Computed properties of Mg2FeCl6 (Fm-3m)

This crystal was derived from Mg2FeH6 (Fm-3m) by replacing H by Cl.

r2SCAN: meta-GGA DFT (VASP), gave the structure
PBEsol: plane-wave DFT (Quantum ESPRESSO), relaxed for itself

Computing times, on virtual CPUs of a shared Intel Xeon server
Method | k-points | One run
r2SCAN (VASP) | 7×7×7 | not given
r2SCAN (GPAW) | 7×7×7 | 5.1 min on 8 CPUs
PBEsol (Quantum ESPRESSO) | 7×7×7 | not given
One run is the wall time to compute the 9-atom cell from scratch, at fixed geometry with those k-points, plus any analysis of its bands, orbitals and charges, which differs between methods.

A machine-learned potential finds that this structure, once disturbed, distorts and gains at least 485 meV per atom. r2SCAN tends to overstate a metal's moments. r2SCAN often misses the gap of magnetic compounds like this one. The density of states is a broadened average over interpolated bands, and can be 20% or more from the value at the Fermi level itself. The spins were started parallel, and another order may lie lower.

The crystal is cubic, Fm-3m (No. 225), with a = 9.239 Å. Its sites are Cl 24e (0, 0, 0.253); Mg 8c (1/4, 1/4, 1/4); Fe 4a (0, 0, 0).

Property | Method and value
Formation energy (eV/atom) | r2SCAN gives −1.033
Spin moment per atom (μB) | r2SCAN gives 0.47, PBEsol gives 0.04
Volume per atom (Å³) | r2SCAN gives 21.91
Density of states at E_F (states/eV per atom) | r2SCAN gives 0.59, PBEsol gives 0.45

It has no band gap in r2SCAN, and the states at the Fermi level are mainly Fe d.